Relaxed structures: MgSe

One point defect at a time was put into MgSe: Se vacancy; Mg interstitial; Cu interstitial. The perfect cell has 36 atoms. Its lattice was held, and the atoms relaxed.

A neutral Se vacancy in MgSe (P63mc), 36-atom cell, relaxed in PBEsol (VASP):
{"group": "R3m", "cell": {"a": 12.66, "c": 20.35}, "sites": [["Mg", "3a", 0, 0, 0.2222], ["Mg", "3a", 0, 0, 0.5716], ["Mg", "3a", 0, 0, 0.8883], ["Mg", "9b", 0.2008, 0.1004, 0.7147], ["Mg", "9b", 0.2212, 0.1106, 0.3906], ["Mg", "9b", 0.2218, 0.4436, 0.7214], ["Mg", "18c", 0.0024, 0.3349, 0.5541], ["Se", "3a", 0, 0, 0.0147], ["Se", "3a", 0, 0, 0.3487], ["Se", "9b", 0.2173, 0.1086, 0.5187], ["Se", "9b", 0.2189, 0.1094, 0.843], ["Se", "9b", 0.2222, 0.1111, 0.1815], ["Se", "18c", 0.0033, 0.3358, 0.3482]]}

A neutral Mg interstitial in MgSe (P63mc), 36-atom cell, relaxed in PBEsol (VASP):
{"group": "R3m", "cell": {"a": 12.66, "c": 20.35}, "sites": [["Mg", "3a", 0, 0, 0.5843], ["Mg", "9b", 0.1008, 0.2015, 0.4951], ["Mg", "9b", 0.1105, 0.221, 0.8299], ["Mg", "9b", 0.1106, 0.2211, 0.1634], ["Mg", "9b", 0.2158, 0.4315, 0.3416], ["Mg", "9b", 0.2162, 0.1081, 0.0011], ["Mg", "9b", 0.2204, 0.4408, 0.9919], ["Se", "9b", 0.1091, 0.2182, 0.9558], ["Se", "9b", 0.1109, 0.5555, 0.2996], ["Se", "9b", 0.111, 0.2221, 0.2893], ["Se", "9b", 0.2166, 0.4332, 0.1162], ["Se", "9b", 0.2171, 0.4342, 0.4655], ["Se", "9b", 0.2222, 0.4444, 0.7934]]}

A neutral Cu interstitial in MgSe (P63mc), 36-atom cell, spin-polarized, relaxed in PBEsol (VASP):
{"group": "R3m", "cell": {"a": 12.66, "c": 20.35}, "sites": [["Cu", "3a", 0, 0, 0.5902], ["Mg", "9b", 0.1029, 0.2059, 0.5002], ["Mg", "9b", 0.1105, 0.221, 0.83], ["Mg", "9b", 0.1108, 0.2215, 0.1632], ["Mg", "9b", 0.2183, 0.1092, 0.9986], ["Mg", "9b", 0.2186, 0.4371, 0.3375], ["Mg", "9b", 0.222, 0.4439, 0.995], ["Se", "9b", 0.1094, 0.2188, 0.6292], ["Se", "9b", 0.1108, 0.2215, 0.9565], ["Se", "9b", 0.111, 0.5555, 0.9561], ["Se", "9b", 0.2179, 0.4359, 0.4628], ["Se", "9b", 0.2198, 0.4396, 0.1206], ["Se", "9b", 0.222, 0.444, 0.7912]]}
